Relaxed structures: WReS4

Biaxial strain was applied to a sheet of WReS4 in its plane. Positive strain is tensile. Only the atoms relaxed in the strained cells.

A sheet of WReS4, +0.5% biaxial strain in its plane, relaxed in PBEsol (Quantum ESPRESSO):
6
Lattice="3.1115 0 0 0 5.4805 0 0 0 16.1297" pbc="T T F"
S 1.556 3.193 6.427
S 0 0.468 6.567
W 0 2.397 8.065
Re 1.556 4.901 8.065
S 0 0.468 9.563
S 1.556 3.193 9.703

A sheet of WReS4, +1% biaxial strain in its plane, relaxed in PBEsol (Quantum ESPRESSO):
6
Lattice="3.127 0 0 0 5.5078 0 0 0 16.1297" pbc="T T F"
S 1.563 3.209 6.436
S 0 0.47 6.575
W 0 2.408 8.065
Re 1.563 4.927 8.065
S 0 0.47 9.555
S 1.563 3.209 9.693

A sheet of WReS4, +2% biaxial strain in its plane, relaxed in PBEsol (Quantum ESPRESSO):
6
Lattice="3.158 0 0 0 5.5623 0 0 0 16.1297" pbc="T T F"
S 1.579 3.242 6.458
S 0 0.473 6.589
W 0 2.427 8.065
Re 1.579 4.982 8.065
S 0 0.473 9.54
S 1.579 3.242 9.672
